Relaxed structures: CaMg2Au2

In CaMg2Au2, every Au atom was replaced by Ag or Hg. Each began in the structure of CaMg2Au2, and the atoms and the lattice relaxed within its symmetry.

CaMg2Au2 (I4/mmm), relaxed in AM05 (VASP):
{"group": "I4/mmm", "cell": {"a": 4.213, "c": 12.396}, "sites": [["Au", "4e", 0, 0, 0.3907], ["Ca", "2a", 0, 0, 0], ["Mg", "4d", 0, 0.5, 0.25]]}

CaMg2Au2 (I4/mmm), relaxed in MS0 (VASP):
{"group": "I4/mmm", "cell": {"a": 4.242, "c": 12.31}, "sites": [["Au", "4e", 0, 0, 0.3902], ["Ca", "2a", 0, 0, 0], ["Mg", "4d", 0, 0.5, 0.25]]}

CaMg2Au2 (I4/mmm), relaxed in r2SCAN+rVV10 (VASP):
{"group": "I4/mmm", "cell": {"a": 4.215, "c": 12.352}, "sites": [["Au", "4e", 0, 0, 0.3893], ["Ca", "2a", 0, 0, 0], ["Mg", "4d", 0, 0.5, 0.25]]}

CaMg2Ag2 (I4/mmm), relaxed in PBEsol (our DFT code):
{"group": "I4/mmm", "cell": {"a": 4.264, "c": 12.517}, "sites": [["Ag", "4e", 0, 0, 0.3927], ["Ca", "2a", 0, 0, 0], ["Mg", "4d", 0, 0.5, 0.25]]}

CaMg2Ag2 (I4/mmm), relaxed in AM05 (VASP):
{"group": "I4/mmm", "cell": {"a": 4.275, "c": 12.561}, "sites": [["Ag", "4e", 0, 0, 0.393], ["Ca", "2a", 0, 0, 0], ["Mg", "4d", 0, 0.5, 0.25]]}

CaMg2Ag2 (I4/mmm), relaxed in MS0 (VASP):
{"group": "I4/mmm", "cell": {"a": 4.313, "c": 12.5}, "sites": [["Ag", "4e", 0, 0, 0.3915], ["Ca", "2a", 0, 0, 0], ["Mg", "4d", 0, 0.5, 0.25]]}

CaMg2Ag2 (I4/mmm), relaxed in HSE06 (our DFT code):
{"group": "I4/mmm", "cell": {"a": 4.316, "c": 12.823}, "sites": [["Ag", "4e", 0, 0, 0.3925], ["Ca", "2a", 0, 0, 0], ["Mg", "4d", 0, 0.5, 0.25]]}

CaMg2Ag2 (I4/mmm), relaxed in LDA (SIESTA):
{"group": "I4/mmm", "cell": {"a": 4.2, "c": 12.318}, "sites": [["Ag", "4e", 0, 0, 0.3927], ["Ca", "2a", 0, 0, 0], ["Mg", "4d", 0, 0.5, 0.25]]}

CaMg2Hg2 (I4/mmm), unstable to distortion according to a learned potential, relaxed in PBEsol (our DFT code):
{"group": "I4/mmm", "cell": {"a": 4.331, "c": 12.931}, "sites": [["Ca", "2a", 0, 0, 0], ["Hg", "4e", 0, 0, 0.3917], ["Mg", "4d", 0, 0.5, 0.25]]}

CaMg2Hg2 (I4/mmm), unstable to distortion according to a learned potential, relaxed in AM05 (VASP):
{"group": "I4/mmm", "cell": {"a": 4.342, "c": 12.985}, "sites": [["Ca", "2a", 0, 0, 0], ["Hg", "4e", 0, 0, 0.3918], ["Mg", "4d", 0, 0.5, 0.25]]}

CaMg2Hg2 (I4/mmm), unstable to distortion according to a learned potential, relaxed in MS0 (VASP):
{"group": "I4/mmm", "cell": {"a": 4.37, "c": 12.865}, "sites": [["Ca", "2a", 0, 0, 0], ["Hg", "4e", 0, 0, 0.3907], ["Mg", "4d", 0, 0.5, 0.25]]}

CaMg2Hg2 (I4/mmm), unstable to distortion according to a learned potential, relaxed in r2SCAN+rVV10 (VASP):
{"group": "I4/mmm", "cell": {"a": 4.341, "c": 12.917}, "sites": [["Ca", "2a", 0, 0, 0], ["Hg", "4e", 0, 0, 0.3907], ["Mg", "4d", 0, 0.5, 0.25]]}

CaMg2Hg2 (I4/mmm), unstable to distortion according to a learned potential, relaxed in HSE06 (our DFT code):
{"group": "I4/mmm", "cell": {"a": 4.416, "c": 12.979}, "sites": [["Ca", "2a", 0, 0, 0], ["Hg", "4e", 0, 0, 0.3911], ["Mg", "4d", 0, 0.5, 0.25]]}

CaMg2Hg2 (I4/mmm), unstable to distortion according to a learned potential, relaxed in LDA (SIESTA):
{"group": "I4/mmm", "cell": {"a": 4.207, "c": 12.831}, "sites": [["Ca", "2a", 0, 0, 0], ["Hg", "4e", 0, 0, 0.3931], ["Mg", "4d", 0, 0.5, 0.25]]}

CaMg2Hg2 (I4/mmm), held on the lattice of CaMg2Au2, relaxed in r2SCAN (our DFT code):
{"group": "I4/mmm", "cell": {"a": 4.236, "c": 12.386}, "sites": [["Ca", "2a", 0, 0, 0], ["Hg", "4e", 0, 0, 0.3902], ["Mg", "4d", 0, 0.5, 0.25]]}

CaMg2Hg2 (I4/mmm), held on the lattice of CaMg2Au2, relaxed in PBEsol (our DFT code):
{"group": "I4/mmm", "cell": {"a": 4.204, "c": 12.384}, "sites": [["Ca", "2a", 0, 0, 0], ["Hg", "4e", 0, 0, 0.391], ["Mg", "4d", 0, 0.5, 0.25]]}

CaMg2Hg2 (I4/mmm), held on the lattice of CaMg2Au2, relaxed in AM05 (VASP):
{"group": "I4/mmm", "cell": {"a": 4.213, "c": 12.396}, "sites": [["Ca", "2a", 0, 0, 0], ["Hg", "4e", 0, 0, 0.3909], ["Mg", "4d", 0, 0.5, 0.25]]}

CaMg2Hg2 (I4/mmm), held on the lattice of CaMg2Au2, relaxed in MS0 (VASP):
{"group": "I4/mmm", "cell": {"a": 4.242, "c": 12.311}, "sites": [["Ca", "2a", 0, 0, 0], ["Hg", "4e", 0, 0, 0.3899], ["Mg", "4d", 0, 0.5, 0.25]]}

CaMg2Hg2 (I4/mmm), held on the lattice of CaMg2Au2, relaxed in HSE06 (our DFT code):
{"group": "I4/mmm", "cell": {"a": 4.261, "c": 12.486}, "sites": [["Ca", "2a", 0, 0, 0], ["Hg", "4e", 0, 0, 0.3908], ["Mg", "4d", 0, 0.5, 0.25]]}

CaMg2Hg2 (I4/mmm), held on the lattice of CaMg2Au2, relaxed in LDA (SIESTA):
{"group": "I4/mmm", "cell": {"a": 4.14, "c": 12.292}, "sites": [["Ca", "2a", 0, 0, 0], ["Hg", "4e", 0, 0, 0.3914], ["Mg", "4d", 0, 0.5, 0.25]]}
